Relaxed structures: CoIr2Ni3GeSi5

In CoIr2Ni3GeSi5, every Ir atom was replaced by Mo, Ru, Pd or Pt. Each began in the structure of CoIr2Ni3GeSi5, and the atoms and the lattice relaxed within its symmetry.

CoMo2Ni3GeSi5 (P4mm), spin-polarized, unstable to distortion according to a learned potential, relaxed in PBEsol (VASP):
{"group": "P4mm", "cell": {"a": 3.139, "c": 15.145}, "sites": [["Co", "1b", 0.5, 0.5, 0.1095], ["Ge", "1b", 0.5, 0.5, 0.2987], ["Mo", "1a", 0, 0, 0.2189], ["Mo", "1a", 0, 0, 0.8773], ["Ni", "1a", 0, 0, 0.5535], ["Ni", "1b", 0.5, 0.5, 0.4588], ["Ni", "1b", 0.5, 0.5, 0.7648], ["Si", "1a", 0, 0, 0.0472], ["Si", "1a", 0, 0, 0.3988], ["Si", "1a", 0, 0, 0.7081], ["Si", "1b", 0.5, 0.5, 0.6112], ["Si", "1b", 0.5, 0.5, 0.953]]}

CoRu2Ni3GeSi5 (P4mm), relaxed in PBEsol (VASP):
{"group": "P4mm", "cell": {"a": 3.116, "c": 14.933}, "sites": [["Co", "1b", 0.5, 0.5, 0.1021], ["Ge", "1b", 0.5, 0.5, 0.2938], ["Ni", "1a", 0, 0, 0.554], ["Ni", "1b", 0.5, 0.5, 0.4565], ["Ni", "1b", 0.5, 0.5, 0.7644], ["Ru", "1a", 0, 0, 0.2241], ["Ru", "1a", 0, 0, 0.8807], ["Si", "1a", 0, 0, 0.0505], ["Si", "1a", 0, 0, 0.3971], ["Si", "1a", 0, 0, 0.7135], ["Si", "1b", 0.5, 0.5, 0.6123], ["Si", "1b", 0.5, 0.5, 0.9511]]}

CoPd2Ni3GeSi5 (Pmm2), relaxed in PBEsol (VASP):
{"group": "Pmm2", "cell": {"a": 3.153, "b": 3.239, "c": 14.594}, "sites": [["Co", "1d", 0.5, 0.5, 0.8963], ["Ge", "1d", 0.5, 0.5, 0.711], ["Ni", "1a", 0, 0, 0.4455], ["Ni", "1d", 0.5, 0.5, 0.2296], ["Ni", "1d", 0.5, 0.5, 0.5442], ["Pd", "1a", 0, 0, 0.121], ["Pd", "1a", 0, 0, 0.7805], ["Si", "1a", 0, 0, 0.2869], ["Si", "1a", 0, 0, 0.6017], ["Si", "1a", 0, 0, 0.9471], ["Si", "1d", 0.5, 0.5, 0.0497], ["Si", "1d", 0.5, 0.5, 0.3865]]}

CoPt2Ni3GeSi5 (Pmm2), relaxed in PBEsol (VASP):
{"group": "Pmm2", "cell": {"a": 3.212, "b": 3.248, "c": 14.487}, "sites": [["Co", "1d", 0.5, 0.5, 0.8964], ["Ge", "1d", 0.5, 0.5, 0.7117], ["Ni", "1a", 0, 0, 0.4459], ["Ni", "1d", 0.5, 0.5, 0.2294], ["Ni", "1d", 0.5, 0.5, 0.545], ["Pt", "1a", 0, 0, 0.1198], ["Pt", "1a", 0, 0, 0.7792], ["Si", "1a", 0, 0, 0.2872], ["Si", "1a", 0, 0, 0.6022], ["Si", "1a", 0, 0, 0.9466], ["Si", "1d", 0.5, 0.5, 0.0501], ["Si", "1d", 0.5, 0.5, 0.3866]]}
